Relaxed structures: Ti2RuZn

In Ti2RuZn, every Ti atom was replaced by Zr or Hf. Each began in the structure of Ti2RuZn, and the atoms and the lattice relaxed within its symmetry.

Ti2RuZn (P4/mmm), relaxed in vdW-DF3-opt1 (Quantum ESPRESSO):
{"group": "P4/mmm", "cell": {"a": 3.072, "c": 6.175}, "sites": [["Ru", "1c", 0.5, 0.5, 0], ["Ti", "2g", 0, 0, 0.2421], ["Zn", "1d", 0.5, 0.5, 0.5]]}

Ti2RuZn (P4/mmm), relaxed in LDA (Quantum ESPRESSO):
{"group": "P4/mmm", "cell": {"a": 3.041, "c": 6.098}, "sites": [["Ru", "1c", 0.5, 0.5, 0], ["Ti", "2g", 0, 0, 0.2424], ["Zn", "1d", 0.5, 0.5, 0.5]]}

Ti2RuZn (P4/mmm), relaxed in r2SCAN+rVV10 (VASP):
{"group": "P4/mmm", "cell": {"a": 3.085, "c": 6.199}, "sites": [["Ru", "1c", 0.5, 0.5, 0], ["Ti", "2g", 0, 0, 0.2426], ["Zn", "1d", 0.5, 0.5, 0.5]]}

Ti2RuZn (P4/mmm), relaxed in AM05 (SIESTA):
{"group": "P4/mmm", "cell": {"a": 3.066, "c": 6.165}, "sites": [["Ru", "1c", 0.5, 0.5, 0], ["Ti", "2g", 0, 0, 0.2423], ["Zn", "1d", 0.5, 0.5, 0.5]]}

Zr2RuZn (P4/mmm), relaxed in vdW-DF3-opt1 (Quantum ESPRESSO):
{"group": "P4/mmm", "cell": {"a": 3.258, "c": 6.586}, "sites": [["Ru", "1c", 0.5, 0.5, 0], ["Zn", "1d", 0.5, 0.5, 0.5], ["Zr", "2g", 0, 0, 0.2435]]}

Zr2RuZn (P4/mmm), relaxed in LDA (Quantum ESPRESSO):
{"group": "P4/mmm", "cell": {"a": 3.226, "c": 6.509}, "sites": [["Ru", "1c", 0.5, 0.5, 0], ["Zn", "1d", 0.5, 0.5, 0.5], ["Zr", "2g", 0, 0, 0.2437]]}

Zr2RuZn (P4/mmm), relaxed in r2SCAN+rVV10 (VASP):
{"group": "P4/mmm", "cell": {"a": 3.271, "c": 6.634}, "sites": [["Ru", "1c", 0.5, 0.5, 0], ["Zn", "1d", 0.5, 0.5, 0.5], ["Zr", "2g", 0, 0, 0.2439]]}

Zr2RuZn (P4/mmm), relaxed in AM05 (SIESTA):
{"group": "P4/mmm", "cell": {"a": 3.25, "c": 6.56}, "sites": [["Ru", "1c", 0.5, 0.5, 0], ["Zn", "1d", 0.5, 0.5, 0.5], ["Zr", "2g", 0, 0, 0.2439]]}

Hf2RuZn (P4/mmm), relaxed in vdW-DF3-opt1 (Quantum ESPRESSO):
{"group": "P4/mmm", "cell": {"a": 3.21, "c": 6.575}, "sites": [["Hf", "2g", 0, 0, 0.2433], ["Ru", "1c", 0.5, 0.5, 0], ["Zn", "1d", 0.5, 0.5, 0.5]]}

Hf2RuZn (P4/mmm), relaxed in LDA (Quantum ESPRESSO):
{"group": "P4/mmm", "cell": {"a": 3.182, "c": 6.5}, "sites": [["Hf", "2g", 0, 0, 0.2436], ["Ru", "1c", 0.5, 0.5, 0], ["Zn", "1d", 0.5, 0.5, 0.5]]}

Hf2RuZn (P4/mmm), relaxed in r2SCAN+rVV10 (VASP):
{"group": "P4/mmm", "cell": {"a": 3.221, "c": 6.604}, "sites": [["Hf", "2g", 0, 0, 0.244], ["Ru", "1c", 0.5, 0.5, 0], ["Zn", "1d", 0.5, 0.5, 0.5]]}

Hf2RuZn (P4/mmm), relaxed in HSE06 (our DFT code):
{"group": "P4/mmm", "cell": {"a": 3.233, "c": 6.682}, "sites": [["Hf", "2g", 0, 0, 0.2422], ["Ru", "1c", 0.5, 0.5, 0], ["Zn", "1d", 0.5, 0.5, 0.5]]}

Hf2RuZn (P4/mmm), relaxed in AM05 (SIESTA):
{"group": "P4/mmm", "cell": {"a": 3.208, "c": 6.541}, "sites": [["Hf", "2g", 0, 0, 0.2442], ["Ru", "1c", 0.5, 0.5, 0], ["Zn", "1d", 0.5, 0.5, 0.5]]}

Zr2RuZn (P4/mmm), held on the lattice of Ti2RuZn, relaxed in r2SCAN (our DFT code):
{"group": "P4/mmm", "cell": {"a": 3.088, "c": 6.217}, "sites": [["Ru", "1c", 0.5, 0.5, 0], ["Zn", "1d", 0.5, 0.5, 0.5], ["Zr", "2g", 0, 0, 0.249]]}

Zr2RuZn (P4/mmm), held on the lattice of Ti2RuZn, relaxed in PBEsol (our DFT code):
{"group": "P4/mmm", "cell": {"a": 3.067, "c": 6.181}, "sites": [["Ru", "1c", 0.5, 0.5, 0], ["Zn", "1d", 0.5, 0.5, 0.5], ["Zr", "2g", 0, 0, 0.2487]]}

Zr2RuZn (P4/mmm), held on the lattice of Ti2RuZn, relaxed in vdW-DF3-opt1 (Quantum ESPRESSO):
{"group": "P4/mmm", "cell": {"a": 3.072, "c": 6.174}, "sites": [["Ru", "1c", 0.5, 0.5, 0], ["Zn", "1d", 0.5, 0.5, 0.5], ["Zr", "2g", 0, 0, 0.2492]]}

Zr2RuZn (P4/mmm), held on the lattice of Ti2RuZn, relaxed in LDA (Quantum ESPRESSO):
{"group": "P4/mmm", "cell": {"a": 3.041, "c": 6.098}, "sites": [["Ru", "1c", 0.5, 0.5, 0], ["Zn", "1d", 0.5, 0.5, 0.5], ["Zr", "2g", 0, 0, 0.2494]]}

Zr2RuZn (P4/mmm), held on the lattice of Ti2RuZn, relaxed in r2SCAN+rVV10 (VASP):
{"group": "P4/mmm", "cell": {"a": 3.084, "c": 6.2}, "sites": [["Ru", "1c", 0.5, 0.5, 0], ["Zn", "1d", 0.5, 0.5, 0.5], ["Zr", "2g", 0, 0, 0.2496]]}

Zr2RuZn (P4/mmm), held on the lattice of Ti2RuZn, relaxed in HSE06 (our DFT code):
{"group": "P4/mmm", "cell": {"a": 3.076, "c": 6.245}, "sites": [["Ru", "1c", 0.5, 0.5, 0], ["Zn", "1d", 0.5, 0.5, 0.5], ["Zr", "2g", 0, 0, 0.2476]]}

Zr2RuZn (P4/mmm), held on the lattice of Ti2RuZn, relaxed in AM05 (SIESTA):
{"group": "P4/mmm", "cell": {"a": 3.067, "c": 6.164}, "sites": [["Ru", "1c", 0.5, 0.5, 0], ["Zn", "1d", 0.5, 0.5, 0.5], ["Zr", "2g", 0, 0, 0.2495]]}
